Relaxed structures: Ge5SiN8

In Ge5SiN8, every Si atom was replaced by Sn or Hf. Each began in the structure of Ge5SiN8, and the atoms and the lattice relaxed within its symmetry.

Ge5HfN8 (R-3m), relaxed in PBEsol (GPAW):
{"group": "R-3m", "cell": {"a": 5.955, "c": 14.562}, "sites": [["Ge", "6c", 0, 0, 0.3795], ["Ge", "9d", 0, 0.5, 0.5], ["Hf", "3a", 0, 0, 0], ["N", "6c", 0, 0, 0.2409], ["N", "18h", 0.0097, 0.5049, 0.7566]]}
